Relaxed structures: DyCuSi

Films of DyCuSi with (11-20) faces were cut to different thicknesses. Each has the bulk's composition, and bare surfaces. The in-plane lattice was held at the bulk's, and all atoms relaxed.

DyCuSi (P63/mmc), spin-polarized, relaxed in PBEsol:
{"group": "P6_3/mmc", "cell": {"a": 4.085, "c": 7.52}, "sites": [["Cu", "2c", "1/3", "2/3", 0.25], ["Dy", "2a", 0, 0, 0], ["Si", "2d", "1/3", "2/3", 0.75]]}

The (11-20) surface of DyCuSi (P63/mmc), 4.1 Å film, spin-polarized, relaxed in PBEsol:
12
Lattice="7.5198 0 0 0 7.0756 0 0 0 15.0426" pbc="T T F"
Cu 5.64 1.02 6.538
Si 1.88 1.295 6.522
Si 5.64 5.781 6.522
Cu 1.88 6.055 6.538
Dy 0 3.538 6.658
Dy 3.76 3.538 6.658
Dy 0 0 8.385
Dy 3.76 0 8.385
Si 5.64 2.243 8.521
Cu 1.88 2.518 8.505
Cu 5.64 4.558 8.505
Si 1.88 4.833 8.521

The (11-20) surface of DyCuSi (P63/mmc), 6.1 Å film, spin-polarized, relaxed in PBEsol:
18
Lattice="7.5198 0 0 0 7.0756 0 0 0 17.0851" pbc="T T F"
Si 1.88 1.272 6.439
Si 5.64 5.804 6.439
Cu 5.64 1.024 6.642
Dy 0 3.538 6.565
Dy 3.76 3.538 6.565
Cu 1.88 6.052 6.642
Dy 0 0 8.543
Dy 3.76 0 8.543
Cu 1.88 2.319 8.543
Si 5.64 2.415 8.543
Si 1.88 4.66 8.543
Cu 5.64 4.756 8.543
Cu 5.64 1.024 10.443
Cu 1.88 6.052 10.443
Dy 0 3.538 10.52
Dy 3.76 3.538 10.52
Si 1.88 1.272 10.646
Si 5.64 5.804 10.646
